Relaxed structures: Hf2ZrSnSe8

In Hf2ZrSnSe8, one Se atom in 16 (site 2 of 4) was replaced by P, S or Cl. All runs used one cell of 24 atoms, in which the atoms and the lattice relaxed.

Hf2ZrSnSe8 (P2/m), relaxed in rVV10:
{"group": "P2/m", "cell": {"a": 6.695, "b": 3.821, "c": 12.345, "beta": 90.65}, "sites": [["Hf", "1c", 0, 0, 0.5], ["Hf", "1h", 0.5, 0.5, 0.5], ["Se", "2m", 0.3301, 0, 0.3729], ["Se", "2m", 0.3408, 0, 0.8683], ["Se", "2n", 0.1703, 0.5, 0.6267], ["Se", "2n", 0.1734, 0.5, 0.1318], ["Sn", "1a", 0, 0, 0], ["Zr", "1e", 0.5, 0.5, 0]]}

P substituting for Se (site 2 of 4) in Hf2ZrSnSe8 (P2/m), 1 in 16, relaxed in rVV10:
24
Lattice="0 7.6055 0 -6.665 3.8027 -0.039 0.0748 -3.8027 12.2951" pbc="T T T"
Sn -0.063 7.605 0.048
Sn -6.395 7.605 0.124
Se -1.183 1.932 1.632
Se -4.456 3.803 1.585
Se -1.183 5.674 1.632
P -4.181 7.605 1.608
Se -2.199 0 4.542
Se -5.515 1.891 4.522
Se -5.515 5.714 4.522
Se -2.19 3.803 4.55
Hf 0.018 0 6.115
Hf -3.316 1.901 6.116
Hf 0.019 3.803 6.138
Hf -3.316 5.705 6.116
Se -1.106 1.894 7.693
Se -4.448 3.803 7.678
Se -1.106 5.712 7.693
Se -4.435 7.605 7.687
Se -5.471 1.831 10.624
Se -2.283 3.803 10.583
Se -5.471 5.774 10.624
Se -2.034 0 10.781
Zr -3.293 1.924 12.249
Zr -3.293 5.681 12.249

S substituting for Se (site 2 of 4) in Hf2ZrSnSe8 (P2/m), 1 in 16, relaxed in rVV10:
24
Lattice="0 7.6354 0 -6.6836 3.8177 -0.0584 0.1107 -3.8177 12.3206" pbc="T T T"
Sn -6.635 3.818 -0.019
Zr -3.378 5.803 0.093
Zr -3.378 9.468 0.093
S -4.451 7.635 1.417
Se -1.086 1.952 1.599
Se -1.086 5.684 1.599
Se -4.347 3.818 1.673
Se -5.483 1.904 4.546
Se -5.483 5.731 4.546
Se -2.141 0 4.56
Se -2.14 3.818 4.57
Hf -3.274 1.908 6.125
Hf -6.615 3.818 6.101
Hf -3.274 5.728 6.125
Hf -6.618 7.635 6.106
Se -1.068 1.907 7.717
Se -4.401 3.818 7.688
Se -1.068 5.728 7.717
Se -4.404 7.635 7.688
Se -2.346 0 10.655
Se -5.398 1.907 10.652
Se -5.398 5.729 10.652
Se -2.124 3.818 10.762
Sn -0.073 0 12.099

Cl substituting for Se (site 2 of 4) in Hf2ZrSnSe8 (P2/m), 1 in 16, relaxed in rVV10:
24
Lattice="0 7.6376 0 -6.7413 3.8188 -0.0347 0.0675 -3.8188 12.3507" pbc="T T T"
Zr -3.354 1.93 0.01
Sn -6.734 3.819 -0.006
Zr -3.354 5.707 0.01
Cl -4.38 7.638 1.521
Se -1.177 1.944 1.63
Se -4.424 3.819 1.616
Se -1.177 5.694 1.63
Se -2.182 0 4.598
Se -5.552 1.905 4.589
Se -2.185 3.819 4.608
Se -5.552 5.732 4.589
Hf -6.69 3.819 6.14
Hf -6.697 7.638 6.144
Hf -3.322 1.91 6.161
Hf -3.322 5.727 6.161
Se -1.092 1.908 7.732
Se -4.462 3.819 7.715
Se -1.092 5.73 7.732
Se -4.466 7.638 7.72
Se -2.365 0 10.658
Se -5.463 1.935 10.745
Se -5.463 5.702 10.745
Se -2.246 3.819 10.776
Sn -0.147 0 12.183
